Trigonal Mn2Fe3Pt3 from first principles

This crystal was derived from Mn2Fe3Co3 (R-3m; itself made from Fe by substitution) by replacing Co by Pt.

The geometry is from PBEsol (our DFT code, 420 eV cutoff) under symmetry constraints. Single-point runs followed with vdW-DF2 (VASP). Values from the machine-learned potential PET-OMat-S and r2SCAN (our DFT code) follow a separate relaxation.

Computing times, on virtual CPUs of a shared AMD EPYC server
Method | k-points | One run
PBEsol (our DFT code) | 16×16×16 | 1.9 min on 4 CPUs
vdW-DF2 (VASP) | 16×16×16 | not given
r2SCAN (our DFT code) | 16×16×16 | 3 min on 4 CPUs
PET-OMat-S | n/a | 1 s on 1 CPU
PBEsol+DMFT (w2dynamics) | 14×14×14 | not given
One run is the wall time to compute the 8-atom cell from scratch, at fixed geometry with those k-points, plus any analysis of its bands, orbitals and charges, which differs between methods. DMFT's k-points and times are for primitive cells, which can have fewer atoms, and one run covers its bands and all the iterations of its loop.

The formation energy's elemental references include antiferromagnetic fcc Mn. vdW-DF2 is the second nonlocal van der Waals functional, made for molecules. The density of states is a broadened average over interpolated bands, and can be 20% or more from the value at the Fermi level itself. Bulk Mn2Fe3Pt3 was computed with parallel spins. At its relaxed geometry under PBEsol, the lower of two antiparallel starts ends about 30 meV per magnetic atom lower, so the moment, gap and stability given are not the ground state's.

data_Mn2Fe3Pt3
_symmetry_space_group_name_H-M 'R-3m'
_symmetry_Int_Tables_number 166
_cell_length_a 2.708
_cell_length_b 2.708
_cell_length_c 50.925
_cell_angle_alpha 90
_cell_angle_beta 90
_cell_angle_gamma 120
loop_
_atom_site_label
_atom_site_fract_x
_atom_site_fract_y
_atom_site_fract_z
Mn1 0 0 0.2518
Fe1 0 0 0.3755
Fe2 0 0 0.5
Pt1 0 0 0.1245
Pt2 0 0 0

Property | PBEsol | PET-OMat-S | r2SCAN | vdW-DF2
Formation energy (eV/atom) | 0.050 | −0.050 | −0.188 | n/a
Spin moment per atom (μB) | 2.00 | n/a | 2.19 | 1.89
Volume per atom (Å³) | 13.48 | 14.00 | 14.13 | n/a
Bulk modulus (GPa) | n/a | 152 | n/a | n/a
Density of states at E_F (states/eV per atom) | 1.01 | n/a | 0.60 | 1.34

It has no band gap in PBEsol, and the states at the Fermi level are mainly Fe d, Mn d and Pt d. Dynamical mean-field theory (PBEsol+DMFT in w2dynamics; U = 6.6 eV and J = 0.82 eV on Fe d; U = 6 eV and J = 0.76 eV on Mn d) describes the paramagnet at 600 K. Such results depend on U and J. The paramagnet is a bad metal, in which d electrons of Mn scatter too strongly to form quasiparticles, so it has no mass enhancement. It has unscreened d moments of up to 3.4 μB.

At 0 K, PET-OMat-S finds no imaginary vibration at the zone centre. In PBEsol it is unstable against its elements.